Relaxed structures from a DFT study of N on O's site in TiO2 (P42/mnm)

They can include metastable forms and reference structures, such as a clean host or a free molecule. Learned potentials proposed many of the starting structures, and made any amorphous part.

A periodic cell (NO127Ti64, charge +5), relaxed in r2SCAN:
192
Lattice="-9.1927 -9.1927 0 9.1927 -9.1927 0 0 -9.1927 11.8124" pbc="T T T"
O -1.43 -15.159 0.002
Ti -4.584 -13.799 0.033
O -3.229 -12.358 0.009
O 1.347 -12.385 0.033
O -5.928 -10.62 0.024
O -1.418 -10.577 0.014
Ti -0.013 -9.183 0.003
O 1.379 -7.776 0.004
O 5.993 -7.796 0.016
O -1.398 -5.996 0.01
O 3.207 -5.997 0.004
Ti -0.133 -13.75 0.057
Ti 8.982 -9.255 0.071
Ti -4.563 -9.213 0.113
O -5.922 -6.083 0.134
Ti -4.501 -4.553 0.069
O -0.845 -17.419 1.449
O 0.897 -14.735 1.446
O -8.235 -9.963 1.432
Ti -2.338 -16.065 1.495
O -3.695 -14.665 1.489
O -5.528 -12.894 1.476
O -0.926 -12.88 1.521
O 3.7 -12.903 1.493
Ti -6.896 -11.464 1.479
Ti -2.308 -11.489 1.475
Ti 2.286 -11.506 1.487
O 0.905 -10.078 1.476
O 5.512 -10.093 1.471
O -3.701 -10.048 1.502
O -5.585 -8.301 1.482
O -0.922 -8.295 1.474
O 3.679 -8.309 1.467
Ti -2.289 -6.89 1.492
Ti 2.292 -6.877 1.456
O -3.678 -5.465 1.507
O 0.913 -5.452 1.469
O -0.932 -3.688 1.475
Ti 6.895 -11.478 1.566
Ti 2.401 -15.951 1.717
O -3.192 -16.986 2.947
O -7.823 -12.346 2.947
O -1.405 -10.575 2.947
O 7.823 -10.57 2.942
Ti -0.012 -9.184 2.927
Ti 4.595 -9.203 2.926
O 1.385 -7.777 2.938
O 3.204 -5.993 2.944
Ti -0.006 -4.564 2.943
Ti 0.072 -18.358 3.001
O 1.412 -16.944 3.002
O -1.394 -15.186 2.96
Ti -4.614 -13.768 2.965
Ti 0.011 -13.817 3
Ti 4.658 -13.724 3
O -3.22 -12.359 2.957
O 1.401 -12.405 2.955
O 6.009 -12.362 2.979
O -5.999 -10.582 2.967
O 3.198 -10.595 2.953
Ti -4.639 -9.155 3.027
O -3.228 -7.77 2.961
O -1.398 -5.989 2.953
O 3.229 -15.146 3.056
O 0.908 -19.262 4.444
O -0.888 -17.479 4.433
Ti -2.29 -16.087 4.442
O -3.692 -14.667 4.424
O -5.505 -12.882 4.433
O -0.906 -12.883 4.428
O 3.698 -12.868 4.444
O 8.299 -12.882 4.448
Ti -6.896 -11.486 4.447
Ti -2.298 -11.469 4.391
Ti 2.298 -11.483 4.436
O -3.705 -10.07 4.439
O 0.9 -10.081 4.418
O 5.508 -10.087 4.419
O -0.897 -8.284 4.431
O 3.692 -8.287 4.407
Ti -2.3 -6.886 4.434
Ti 2.291 -6.899 4.356
O 0.91 -5.489 4.416
O 3.677 -17.47 4.471
O 0.901 -14.678 4.463
O 5.5 -14.66 4.454
Ti 6.945 -11.463 4.489
Ti 2.261 -16.097 4.586
Ti 0.046 -9.188 5.846
Ti 4.589 -9.175 5.84
O -1.391 -19.773 5.933
O 3.195 -19.78 5.918
Ti -0.012 -18.387 5.945
Ti 4.584 -18.396 5.95
O -3.206 -16.976 5.909
O 5.99 -16.974 5.925
O -5.981 -15.186 5.894
O -1.388 -15.19 5.918
O 7.793 -15.18 5.913
Ti -0.019 -13.766 5.937
Ti -4.574 -13.75 5.882
Ti 4.571 -13.743 5.915
O -7.789 -12.402 5.92
O -3.188 -12.353 5.906
O 1.375 -12.361 5.919
O 5.991 -12.366 5.911
O -1.386 -10.561 5.909
O 3.187 -10.583 5.909
O 1.409 -7.785 5.879
Ti 0.048 -4.636 5.888
O 1.378 -16.97 5.968
O 3.199 -15.178 5.95
Ti -6.827 -16.078 7.261
Ti -2.276 -11.451 7.311
O -0.92 -22.081 7.362
Ti -2.304 -20.705 7.412
Ti 2.306 -20.702 7.411
O -3.688 -19.277 7.36
O 0.909 -19.272 7.4
O -5.52 -17.51 7.355
O -0.917 -17.493 7.4
O 3.68 -17.494 7.416
Ti -2.28 -16.092 7.393
Ti 6.837 -16.039 7.372
O -8.302 -14.731 7.43
O 5.494 -14.658 7.393
O -3.634 -14.636 7.353
O 0.909 -14.645 7.412
O -5.469 -12.875 7.376
O -0.922 -12.868 7.404
O 3.668 -12.887 7.402
Ti 2.262 -11.455 7.389
O -3.68 -10.079 7.403
O 0.9 -10.023 7.414
O -0.864 -8.221 7.387
Ti 2.3 -16.062 7.467
O -5.822 -15.196 8.661
Ti -0.12 -22.952 8.816
O 1.358 -21.584 8.845
Ti -4.544 -18.43 8.76
Ti -4.466 -13.76 8.794
Ti 4.601 -13.783 8.849
O 3.239 -10.608 8.843
Ti -0.162 -9.139 8.773
O -3.226 -21.554 8.874
O 3.231 -19.856 8.913
O -1.416 -19.775 8.866
Ti -0.007 -18.389 8.869
Ti 4.568 -18.404 8.882
O -3.264 -16.952 8.874
O 1.378 -16.97 8.886
O 5.999 -16.989 8.864
O -1.394 -15.191 8.867
O 3.207 -15.182 8.889
O 7.77 -15.168 8.879
Ti -0.002 -13.767 8.88
O -3.219 -12.325 8.863
O 1.342 -12.287 8.918
O -1.348 -10.572 8.902
O -7.679 -17.008 9.057
O 3.43 -22.468 10.342
O -0.942 -22.054 10.347
O 0.89 -19.299 10.345
O 5.527 -19.264 10.347
O -3.738 -19.197 10.343
N -7.231 -17.479 10.31
O -5.849 -17.536 10.275
O -0.916 -17.493 10.344
O 3.679 -17.498 10.347
Ti -2.301 -16.076 10.349
Ti 6.837 -16.091 10.341
Ti -6.647 -15.196 10.289
O 5.486 -14.677 10.345
O -3.673 -14.646 10.341
O 0.912 -14.646 10.35
O -0.953 -12.893 10.346
O 3.69 -12.898 10.348
Ti -2.339 -11.513 10.316
Ti 2.434 -11.539 10.336
O 0.855 -23.837 10.362
Ti 2.203 -20.716 10.358
Ti -2.334 -20.63 10.353
O 8.333 -17.46 10.375
Ti 2.285 -16.082 10.36
O 1.294 -9.607 10.404
O 5.952 -21.54 11.807
O 3.232 -19.863 11.776
Ti 4.563 -18.41 11.809
O -3.271 -16.947 11.805
Ti -0.002 -13.761 11.811
O 1.337 -12.268 11.774
O -1.368 -10.618 11.811

A periodic cell (NO51Ti26, charge +5), relaxed in r2SCAN:
78
Lattice="9.1927 0 -2.9531 0 4.5963 -8.8593 4.5963 9.1927 0" pbc="T T T"
O 8.379 5.451 -10.392
Ti 6.948 6.787 -10.348
O 10.083 8.196 -10.347
O 8.319 10.059 -10.314
O 10.084 12.879 -10.323
Ti 11.421 11.419 -10.222
O 6.027 5.974 -8.868
O 7.801 7.762 -8.874
Ti 4.718 9.205 -8.869
O 6.025 10.587 -8.863
O 7.818 12.384 -8.871
Ti 4.672 4.539 -8.831
Ti 9.158 4.598 -8.8
O 10.614 5.988 -8.848
Ti 9.177 9.109 -8.842
O 10.602 10.538 -8.795
O 12.387 12.359 -8.83
O 3.214 7.814 -8.736
Ti 4.544 13.394 -8.739
Ti 6.999 11.421 -7.461
O 5.504 3.705 -7.354
O 3.659 5.52 -7.416
O 8.307 5.463 -7.37
Ti 6.87 6.931 -7.397
O 5.514 8.3 -7.356
O 3.71 10.106 -7.364
O 8.318 10.062 -7.374
O 5.551 12.847 -7.357
Ti 11.361 6.804 -7.29
O 10.078 8.257 -7.345
O 12.917 10.039 -7.321
Ti 11.519 11.423 -7.326
Ti 2.428 7.033 -7.142
O 3.24 3.226 -5.95
Ti 4.588 4.747 -5.955
Ti 9.146 4.508 -5.905
O 10.552 5.928 -5.856
O 6.02 5.998 -5.91
O 7.822 7.776 -5.914
Ti 9.223 9.176 -5.865
Ti 4.645 9.348 -5.939
O 6.046 10.609 -5.896
O 7.819 3.136 -5.85
O 3.21 7.832 -5.791
O 10.631 10.555 -5.842
Ti 2.418 2.42 -4.586
Ti 7.026 6.849 -4.479
O 5.531 8.239 -4.468
Ti 6.689 2.483 -4.4
O 0.907 3.658 -4.413
O 10.171 3.668 -4.427
O 5.456 3.762 -4.439
O 8.311 5.448 -4.415
O 3.689 5.539 -4.427
O 10.056 8.251 -4.393
O 8.277 10.103 -4.398
O 8.9 1.177 -4.278
Ti 11.335 6.774 -4.344
O 3.251 3.262 -3.055
Ti 4.545 8.817 -3.109
O 6.052 1.348 -2.979
O 7.77 3.194 -2.951
O 6.019 6.014 -2.951
O 7.809 7.799 -2.954
Ti 9.166 4.517 -2.914
Ti 4.611 4.77 -2.926
O 10.563 5.932 -2.887
O 3.12 7.73 -2.877
O 12.314 7.733 -2.934
Ti 9.184 9.214 -2.941
O 1.206 1.383 -2.841
N 0.882 1.583 -1.616
O 3.665 0.949 -1.461
Ti 2.731 2.574 -1.474
O 5.427 3.653 -1.48
Ti 6.983 6.898 -1.523
O 5.478 8.241 -1.465
O 3.668 5.463 -1.436

A periodic cell (NO127Ti64, charge +5), relaxed in r2SCAN:
192
Lattice="-9.1927 -9.1927 0 9.1927 -9.1927 0 0 -9.1927 11.8124" pbc="T T T"
Ti -4.612 -13.724 0.041
Ti -0.013 -13.744 0.029
Ti 4.663 -13.732 0.028
O 1.404 -12.381 0.002
O 5.986 -12.387 0.024
Ti -4.607 -9.191 0.026
O -3.233 -7.77 0.008
O 1.37 -3.157 0.007
O 3.189 -15.158 0.126
Ti -0.058 -0.317 0.13
O -0.77 -17.448 1.399
O 0.906 -14.733 1.449
Ti 2.31 -6.852 1.425
Ti -2.245 -16.104 1.463
O -3.692 -14.686 1.451
O -5.487 -12.877 1.487
O -0.889 -12.869 1.478
O 3.702 -12.861 1.498
Ti -6.845 -11.519 1.478
Ti -2.318 -11.479 1.452
Ti 2.297 -11.472 1.466
O -8.24 -10.071 1.508
O -3.726 -10.06 1.475
O 0.892 -10.08 1.457
O 5.493 -10.091 1.475
O -5.584 -8.256 1.465
O -0.906 -8.271 1.464
O 3.725 -8.255 1.458
Ti -2.308 -6.874 1.476
O -3.707 -5.461 1.504
O 0.889 -5.473 1.47
O -0.918 -3.66 1.479
Ti 6.88 -11.47 1.583
Ti 2.409 -15.932 1.75
O -3.157 -16.99 2.923
O -1.385 -15.184 2.941
O -7.797 -12.369 2.95
O -3.195 -12.374 2.937
O 1.409 -12.391 2.95
O -1.407 -10.565 2.924
O 7.798 -10.537 2.95
Ti 0.001 -9.195 2.886
Ti 4.591 -9.175 2.939
O 1.394 -7.784 2.913
O 3.197 -5.971 2.933
Ti -0.004 -4.567 2.939
Ti 0.011 -18.307 3.04
O 1.417 -16.937 2.997
Ti -4.542 -13.807 2.966
Ti -0.008 -13.778 2.983
Ti 4.623 -13.669 2.968
O 6.004 -12.348 2.992
O -5.996 -10.573 2.953
O 3.193 -10.564 2.951
Ti -4.623 -9.144 2.971
O -3.224 -7.763 2.955
O -1.408 -5.972 2.954
O 3.231 -15.119 3.079
Ti 2.268 -6.892 4.301
O 0.897 -19.249 4.436
O -0.891 -17.456 4.449
O 3.684 -17.459 4.449
Ti -2.308 -16.074 4.433
O -3.687 -14.673 4.424
O 0.893 -14.68 4.448
O 5.516 -14.655 4.44
O -5.483 -12.866 4.407
O -0.901 -12.872 4.416
O 8.287 -12.858 4.438
Ti -6.887 -11.475 4.419
Ti 2.285 -11.474 4.418
Ti -2.284 -11.43 4.369
O -3.704 -10.065 4.416
O 0.889 -10.069 4.414
O 5.492 -10.06 4.44
O -0.908 -8.269 4.391
O 3.687 -8.261 4.413
Ti -2.307 -6.856 4.42
O 0.892 -5.478 4.417
O 3.717 -12.859 4.457
Ti 6.917 -11.434 4.505
Ti 2.252 -16.089 4.591
O -5.985 -15.14 5.835
Ti -0.016 -9.101 5.796
O 1.398 -21.565 5.906
O 3.193 -19.757 5.908
O -1.406 -19.746 5.936
Ti 4.591 -18.365 5.915
O -3.215 -16.962 5.904
O 6.009 -16.974 5.919
O -1.407 -15.169 5.902
O 3.203 -15.164 5.946
Ti -9.189 -13.768 5.882
Ti -0.016 -13.769 5.923
Ti 4.644 -13.812 5.888
Ti -4.573 -13.706 5.889
O -3.196 -12.36 5.872
O 1.401 -12.382 5.903
O 5.997 -12.36 5.917
O -1.403 -10.567 5.889
O 3.193 -10.571 5.903
Ti 4.573 -9.151 5.883
O 1.387 -7.752 5.883
O -1.383 -6 5.923
Ti -0.009 -18.383 5.964
O 1.393 -16.976 5.97
Ti -6.833 -15.96 7.174
Ti -2.314 -11.475 7.283
O 0.92 -10.108 7.31
O -0.912 -22.057 7.379
Ti -2.336 -20.659 7.419
Ti 2.286 -20.652 7.372
O 0.889 -19.267 7.398
O -3.73 -19.249 7.394
O -5.57 -17.452 7.394
O -0.907 -17.459 7.394
O 3.718 -17.451 7.407
Ti 6.912 -16.104 7.386
Ti -2.322 -16.044 7.387
O -8.284 -14.677 7.389
O 0.889 -14.668 7.397
O 5.509 -14.678 7.413
O -3.699 -14.647 7.357
O -5.489 -12.854 7.361
O -0.918 -12.857 7.382
O 3.709 -12.874 7.377
Ti 2.355 -11.528 7.35
O -3.691 -10.087 7.385
O -0.887 -8.345 7.401
Ti 2.313 -16.049 7.465
O -5.959 -15.129 8.734
Ti -0.04 -9.499 8.671
Ti -0.034 -22.915 8.826
Ti -4.621 -18.362 8.833
Ti -4.571 -13.7 8.83
Ti 4.573 -13.723 8.827
O -3.203 -12.387 8.837
O -3.214 -21.554 8.872
O 1.399 -21.566 8.855
O -1.42 -19.754 8.863
O 3.203 -19.765 8.864
Ti 4.598 -18.372 8.862
Ti -0.014 -18.346 8.873
O -3.238 -16.959 8.854
O 1.399 -16.97 8.878
O 6.078 -17.012 8.912
O -1.435 -15.154 8.871
O 7.83 -15.185 8.881
O 3.195 -15.146 8.88
Ti -0.011 -13.772 8.864
O 1.369 -12.348 8.854
O -1.452 -10.601 8.882
O 3.167 -10.559 8.861
O -8.042 -16.913 8.961
N -8.371 -16.72 10.19
O 0.972 -23.862 10.321
O -0.893 -22.057 10.334
O 3.667 -22.107 10.338
Ti 2.293 -20.662 10.326
Ti -2.29 -20.626 10.341
O 0.887 -19.269 10.335
O 5.482 -19.311 10.338
O -3.736 -19.237 10.336
O -0.918 -17.46 10.337
O 3.724 -17.448 10.34
Ti -2.328 -16.079 10.338
Ti 2.293 -16.064 10.345
Ti 6.756 -15.898 10.332
Ti -6.498 -15.771 10.331
O -3.794 -14.717 10.342
O 0.887 -14.663 10.339
O 5.457 -14.644 10.334
O -0.929 -12.861 10.341
O 3.683 -12.863 10.336
Ti -2.405 -11.568 10.324
Ti 2.305 -11.497 10.324
O 0.865 -10.041 10.343
O -5.6 -17.409 10.352
O 8.829 -17.137 10.457
O -1.4 -24.324 11.791
O -3.209 -21.559 11.802
O -6.012 -19.764 11.807
O -1.415 -19.756 11.81
O 3.203 -19.766 11.809
O 7.734 -19.783 11.804
Ti -0.004 -18.358 11.789
Ti 4.599 -18.369 11.805
O 1.402 -16.969 11.805
O 6.106 -17.024 11.762
O -1.436 -15.154 11.805
O 3.193 -15.148 11.801
Ti -0.018 -13.768 11.809

A periodic cell (NO51Ti26, charge +5), relaxed in HSE06:
78
Lattice="9.1927 0 -2.9531 0 4.5963 -8.8593 4.5963 9.1927 0" pbc="T T T"
Ti 13.655 13.518 -11.754
O 8.357 5.515 -10.391
Ti 6.892 6.853 -10.347
O 10.054 8.238 -10.338
O 8.31 10.087 -10.303
O 10.093 12.866 -10.335
Ti 11.452 11.439 -10.202
Ti 9.224 4.666 -8.905
O 6.013 5.991 -8.861
O 10.63 6.034 -8.852
O 7.766 7.792 -8.866
Ti 4.677 9.246 -8.88
O 6.014 10.6 -8.861
O 7.802 12.389 -8.874
O 12.371 12.366 -8.865
Ti 4.715 4.53 -8.816
O 3.126 7.791 -8.805
Ti 9.2 9.078 -8.793
O 10.598 10.558 -8.824
Ti 6.986 11.453 -7.473
O 0.918 3.745 -7.435
O 5.463 3.71 -7.351
O 3.677 5.531 -7.411
O 8.295 5.493 -7.428
Ti 6.821 6.984 -7.398
O 5.477 8.315 -7.371
O 3.71 10.094 -7.378
O 8.314 10.092 -7.373
Ti 11.411 6.858 -7.267
O 10.067 8.271 -7.345
O 12.932 10.093 -7.348
Ti 11.515 11.435 -7.343
Ti 2.443 7.075 -7.158
Ti 9.041 4.6 -6.033
O 3.183 3.245 -5.925
O 7.721 3.235 -5.93
Ti 4.573 4.764 -5.946
O 10.59 5.917 -5.868
O 6.015 6.021 -5.901
O 7.792 7.785 -5.914
Ti 4.658 9.375 -5.929
O 6.025 10.643 -5.916
O 10.643 10.573 -5.851
O 3.213 7.849 -5.813
Ti 9.174 9.266 -5.844
Ti 2.34 2.472 -4.563
O 9.919 3.318 -4.507
O 0.876 3.723 -4.464
Ti 7.033 6.865 -4.478
Ti 6.731 2.498 -4.408
O 5.459 3.76 -4.442
O 3.702 5.548 -4.42
O 8.351 5.458 -4.438
Ti 11.374 6.755 -4.363
O 5.535 8.325 -4.426
O 10.057 8.263 -4.428
O 8.284 10.097 -4.4
O 8.752 1.282 -4.333
Ti 4.587 8.961 -3.073
O 6.062 1.367 -2.993
O 3.229 3.267 -3.048
O 10.585 5.908 -2.954
O 7.812 7.783 -2.952
O 12.316 7.776 -2.959
Ti 9.27 9.15 -2.99
O 7.691 3.271 -2.913
Ti 4.645 4.763 -2.941
O 6.026 6.023 -2.947
O 3.16 7.797 -2.905
O 1.269 1.521 -2.779
Ti 9.072 4.621 -2.808
O 3.737 0.872 -1.47
N 0.764 1.941 -1.544
Ti 2.811 2.39 -1.533
O 5.385 3.651 -1.469
O 3.701 5.509 -1.457
Ti 6.918 6.99 -1.517
O 5.485 8.321 -1.454

A periodic cell (NO51Ti26, charge +4, net moment 1 μB), relaxed in HSE06:
78
Lattice="9.1927 0 -2.9531 0 4.5963 -8.8593 4.5963 9.1927 0" pbc="T T T"
N 9.799 6.624 -10.94
O 8.741 5.923 -10.54
O 9.881 7.87 -10.487
Ti 6.756 7.104 -10.357
O 8.345 10.06 -10.331
O 10.069 12.858 -10.348
Ti 11.437 11.403 -10.247
Ti 4.707 4.604 -8.885
O 6.076 5.951 -8.918
O 3.088 7.693 -8.852
O 10.604 10.524 -8.864
O 5.992 10.597 -8.867
O 7.813 12.363 -8.872
O 12.383 12.387 -8.904
O 7.728 7.831 -8.846
Ti 4.631 9.286 -8.828
Ti 9.379 4.535 -8.744
Ti 9.03 9.243 -8.711
O 5.516 3.674 -7.394
O 0.899 3.758 -7.438
O 3.739 5.445 -7.413
O 8.346 5.467 -7.437
Ti 6.952 6.807 -7.393
O 5.441 8.269 -7.397
O 10.058 8.283 -7.395
O 3.701 10.072 -7.386
O 8.288 10.092 -7.359
O 12.925 10.102 -7.374
Ti 11.53 11.5 -7.38
Ti 6.913 11.6 -7.438
Ti 2.622 6.855 -7.251
Ti 11.469 6.92 -7.327
Ti 4.678 9.201 -5.952
O 3.187 3.188 -5.928
O 7.786 3.181 -5.916
Ti 4.671 4.485 -5.87
Ti 9.144 4.503 -5.888
O 6.025 5.987 -5.927
O 10.598 5.977 -5.913
O 3.201 7.837 -5.857
O 7.786 7.775 -5.925
O 6.004 10.594 -5.94
O 10.618 10.568 -5.908
O 1.527 5.934 -5.821
Ti 9.305 9.136 -5.842
Ti 2.347 2.14 -4.513
O 8.302 5.498 -4.478
Ti 11.43 6.789 -4.46
Ti 6.844 6.984 -4.501
O 8.358 0.904 -4.401
Ti 6.885 2.227 -4.383
O 0.911 3.663 -4.426
O 5.469 3.676 -4.431
O 10.059 3.678 -4.445
O 3.764 5.52 -4.447
O 5.501 8.311 -4.426
O 10.081 8.264 -4.409
O 8.326 10.071 -4.435
Ti 9.09 4.702 -3.059
O 1.454 1.419 -2.952
O 3.216 3.228 -3.017
O 7.676 3.287 -3.007
Ti 4.613 4.769 -3.006
O 7.798 7.779 -2.961
Ti 4.561 9.26 -2.988
O 6.055 1.365 -2.917
O 10.585 5.924 -2.933
O 6.03 6.001 -2.946
O 3.189 7.789 -2.91
O 12.337 7.754 -2.946
Ti 9.172 9.176 -2.896
Ti 2.432 2.465 -1.662
O 3.699 0.892 -1.465
O 5.428 3.705 -1.472
O 3.677 5.476 -1.471
Ti 6.968 6.895 -1.516
O 5.528 8.308 -1.462
Ti 4.474 8.889 -0.113

A periodic cell (NO51Ti26, charge +3), relaxed in HSE06:
78
Lattice="9.1927 0 -2.9531 0 4.5963 -8.8593 4.5963 9.1927 0" pbc="T T T"
N 9.884 6.571 -11.03
O 9.937 7.904 -10.576
O 8.793 5.867 -10.473
Ti 6.801 7.084 -10.365
O 8.347 10.055 -10.333
Ti 11.435 11.417 -10.255
O 10.064 12.859 -10.343
Ti 4.676 4.62 -8.87
O 6.072 5.953 -8.917
O 3.141 7.706 -8.875
O 10.61 10.527 -8.87
O 5.995 10.585 -8.872
O 7.811 12.35 -8.868
O 12.378 12.395 -8.902
Ti 9.365 4.558 -8.765
O 7.751 7.816 -8.847
Ti 4.606 9.234 -8.825
Ti 9.048 9.232 -8.718
O 0.905 3.728 -7.427
O 5.51 3.68 -7.392
O 3.711 5.437 -7.419
O 8.331 5.469 -7.431
Ti 6.943 6.802 -7.392
O 5.444 8.264 -7.389
O 10.062 8.288 -7.384
O 3.704 10.07 -7.392
O 8.29 10.079 -7.368
O 12.924 10.103 -7.372
Ti 11.531 11.518 -7.379
Ti 6.879 11.568 -7.445
Ti 2.5 6.849 -7.278
Ti 11.491 6.94 -7.341
O 3.183 3.179 -5.926
O 7.783 3.183 -5.917
Ti 4.63 4.495 -5.882
Ti 9.162 4.529 -5.887
O 6.016 5.988 -5.927
O 10.596 5.993 -5.896
O 7.784 7.772 -5.921
Ti 4.639 9.175 -5.941
O 6.002 10.582 -5.932
O 10.606 10.578 -5.916
O 1.519 5.93 -5.775
O 3.163 7.852 -5.848
Ti 9.296 9.146 -5.839
Ti 2.329 2.154 -4.513
O 10.076 3.696 -4.465
O 8.297 5.487 -4.473
Ti 11.453 6.803 -4.467
Ti 6.857 6.967 -4.499
Ti 6.876 2.243 -4.395
O 0.91 3.67 -4.427
O 5.466 3.68 -4.437
O 3.764 5.519 -4.44
O 5.493 8.3 -4.428
O 10.083 8.273 -4.408
O 8.32 10.072 -4.43
O 12.921 10.093 -4.425
O 1.441 1.416 -2.955
O 3.219 3.22 -3.002
O 7.689 3.266 -3.011
Ti 9.117 4.687 -3.03
Ti 4.626 4.752 -3.001
O 7.795 7.776 -2.961
Ti 4.58 9.27 -2.98
O 6.053 1.364 -2.916
O 10.593 5.936 -2.934
O 6.023 6.005 -2.941
O 3.205 7.784 -2.896
O 12.349 7.786 -2.935
Ti 9.178 9.177 -2.892
Ti 2.417 2.471 -1.643
O 3.685 0.883 -1.462
O 5.465 3.704 -1.477
O 3.685 5.471 -1.468
Ti 6.951 6.91 -1.501
O 5.538 8.344 -1.442
Ti 4.466 8.963 -0.088

A periodic cell (NO51Ti26, charge +2, net moment 1 μB), relaxed in HSE06:
78
Lattice="9.1927 0 -2.9531 0 4.5963 -8.8593 4.5963 9.1927 0" pbc="T T T"
O 10.064 7.607 -10.877
Ti 6.869 6.987 -10.351
O 8.237 5.465 -10.291
O 8.387 9.984 -10.337
Ti 11.479 11.406 -10.279
O 10.083 12.88 -10.338
Ti 9.282 4.736 -8.869
O 3.298 7.775 -8.907
O 7.799 7.791 -8.858
O 10.596 10.522 -8.867
O 6.024 10.618 -8.857
O 12.366 12.328 -8.866
O 7.826 12.356 -8.86
Ti 4.733 4.568 -8.845
O 5.99 6.012 -8.849
O 10.65 6.004 -8.813
Ti 4.703 9.227 -8.841
Ti 9.015 9.326 -8.666
N 1.127 6.449 -8.508
O 5.513 3.676 -7.372
O 0.911 3.777 -7.423
O 3.738 5.421 -7.392
O 8.306 5.493 -7.405
Ti 6.927 6.848 -7.375
Ti 2.683 6.922 -7.376
Ti 11.431 6.954 -7.365
O 5.483 8.299 -7.356
O 10.042 8.311 -7.375
O 3.716 10.076 -7.388
Ti 11.557 11.503 -7.398
Ti 6.852 11.651 -7.409
O 8.253 10.116 -7.318
O 12.928 10.099 -7.346
Ti 9.204 4.489 -5.958
O 3.185 3.201 -5.899
O 7.776 3.179 -5.905
O 6.009 6.002 -5.906
O 10.592 6.013 -5.906
O 7.784 7.777 -5.895
Ti 4.622 9.229 -5.899
O 5.984 10.625 -5.921
O 10.583 10.576 -5.894
Ti 4.617 4.537 -5.847
O 3.172 7.887 -5.828
Ti 9.272 9.16 -5.786
Ti 2.268 2.219 -4.483
O 10.1 3.72 -4.499
O 8.278 5.473 -4.452
Ti 6.865 6.957 -4.475
Ti 6.824 2.271 -4.421
O 0.884 3.691 -4.449
O 5.481 3.703 -4.419
O 3.736 5.513 -4.434
Ti 11.454 6.805 -4.433
O 5.503 8.312 -4.414
O 10.077 8.275 -4.39
O 8.286 10.073 -4.416
O 12.87 10.082 -4.432
Ti 9.08 4.666 -3.066
O 3.213 3.214 -2.974
O 7.725 3.193 -2.984
Ti 4.619 4.744 -2.954
O 1.432 1.426 -2.941
O 5.975 1.402 -2.937
O 10.605 5.917 -2.939
O 6.007 6.026 -2.924
O 3.198 7.79 -2.915
O 7.796 7.775 -2.941
O 12.35 7.777 -2.942
Ti 4.564 9.184 -2.931
Ti 9.156 9.222 -2.875
Ti 13.559 9.152 -2.933
Ti 2.401 2.415 -1.617
O 5.514 3.735 -1.482
O 3.707 5.497 -1.464
Ti 6.869 7.011 -1.483
O 3.667 0.876 -1.442
O 5.524 8.372 -1.414

A periodic cell (NO51Ti26, charge +1), relaxed in HSE06:
78
Lattice="9.1927 0 -2.9531 0 4.5963 -8.8593 4.5963 9.1927 0" pbc="T T T"
O 10.038 7.581 -10.976
Ti 6.892 6.969 -10.351
O 8.255 5.49 -10.307
O 8.391 9.981 -10.342
Ti 11.519 11.452 -10.318
O 10.09 12.886 -10.337
O 3.312 7.781 -8.875
O 7.795 7.802 -8.857
O 10.602 10.537 -8.869
O 6.03 10.61 -8.862
O 7.828 12.343 -8.855
O 12.385 12.358 -8.862
Ti 4.717 4.541 -8.836
Ti 9.21 4.689 -8.846
O 5.989 6.013 -8.849
O 10.637 6 -8.825
Ti 4.651 9.172 -8.838
N 1.183 6.381 -8.734
Ti 9.042 9.332 -8.658
O 5.513 3.683 -7.375
O 0.901 3.758 -7.409
O 3.717 5.425 -7.406
O 8.298 5.503 -7.412
Ti 2.545 6.854 -7.354
Ti 6.905 6.872 -7.374
Ti 11.438 6.923 -7.358
O 5.51 8.311 -7.352
O 10.048 8.313 -7.38
O 3.733 10.095 -7.382
O 12.925 10.095 -7.354
Ti 11.538 11.465 -7.391
Ti 6.815 11.616 -7.389
O 8.253 10.113 -7.313
O 3.185 3.205 -5.9
O 7.769 3.18 -5.914
Ti 9.214 4.535 -5.921
Ti 4.615 4.556 -5.856
O 6.006 5.995 -5.908
O 10.589 6.032 -5.911
O 7.794 7.771 -5.883
O 3.161 7.87 -5.875
Ti 4.62 9.231 -5.898
O 5.989 10.629 -5.901
O 10.581 10.578 -5.91
Ti 9.242 9.147 -5.794
O 10.111 3.735 -4.53
Ti 2.295 2.296 -4.43
Ti 6.851 2.279 -4.435
O 0.885 3.702 -4.446
O 5.467 3.701 -4.429
O 3.73 5.518 -4.439
O 8.292 5.462 -4.437
Ti 6.871 6.92 -4.436
Ti 11.528 6.865 -4.411
O 5.497 8.297 -4.418
O 10.079 8.285 -4.389
O 8.297 10.075 -4.411
O 12.857 10.075 -4.449
O 3.198 3.226 -2.966
O 7.7 3.204 -2.999
Ti 9.162 4.626 -3.049
Ti 9.113 0.08 -2.948
O 1.423 1.409 -2.949
O 5.972 1.403 -2.934
Ti 4.571 4.655 -2.944
O 10.621 5.923 -2.93
O 6.007 6.017 -2.926
O 3.206 7.787 -2.92
O 7.801 7.766 -2.942
O 12.356 7.79 -2.941
Ti 4.612 9.182 -2.933
Ti 9.173 9.22 -2.896
Ti 2.363 2.302 -1.497
O 5.509 3.732 -1.484
O 3.713 5.5 -1.462
Ti 6.905 6.926 -1.468
O 3.657 0.863 -1.439
O 5.544 8.381 -1.413
